SnSiGeO6 (P1)

SnSiGeO6 was derived from SnSi2O6 (C2; itself made from SiO2 by substitution) by replacing 50% of the Si by Ge in an ordered pattern.

Method
PBEsol: plane-wave DFT (VASP), gave the structure
B3LYP: hybrid DFT (VASP), at the PBEsol geometry
SevenNet-0: machine-learned potential, relaxed for itself

Computing times, on virtual CPUs of a shared server
Method | k-points | One run
PBEsol (VASP) | 6×6×5 | 3.2 min on 2 CPUs
B3LYP (VASP) | 3×3×3 | 5.8 min on 8 CPUs
SevenNet-0 | n/a | under 1 s on 1 CPU
One run is the wall time to compute the 9-atom cell from scratch, at fixed geometry with those k-points, plus any analysis of its bands, orbitals and charges, which differs between methods.

Structure
The crystal is triclinic (P1). Its primitive cell in JSON:
{"lattice_angstrom": [[5.2254, -0.0305, -0.0208], [2.913, 4.2814, -0.0034], [0.0382, 0.0426, 5.7699]], "species": ["O", "O", "O", "O", "O", "O", "Ge", "Si", "Sn"], "fractional": [[0.118, 0.3226, 0.4014], [0.6236, 0.062, 0.1292], [0.262, 0.6282, 0.7469], [0.3948, 0.7384, 0.26], [0.9436, 0.3529, 0.882], [0.6562, 0.9003, 0.5803], [0.9976, 0.5458, 0.6555], [0.4513, 0.003, 0.34], [0.5528, 0.447, 0.0047]]}

Properties
Property | Method and value
Band gap (eV) | PBEsol gives 2.94, B3LYP gives 5.05
Formation energy (eV/atom) | PBEsol gives −1.983, SevenNet-0 gives −1.953
Volume per atom (Å³) | PBEsol gives 14.40, SevenNet-0 gives 15.27
Bulk modulus (GPa) | SevenNet-0 gives 29
Harmonic-mean electron mass (m_e) | PBEsol gives 0.466

In PBEsol the gap is indirect; the valence edge is mainly O p.

Stability
At 0 K, SevenNet-0 finds no imaginary vibration in a supercell of 72 atoms. Its PBEsol energy of mixing from SnSi2O6 and SnGe2O6 in the C2 structure is +4 meV/atom.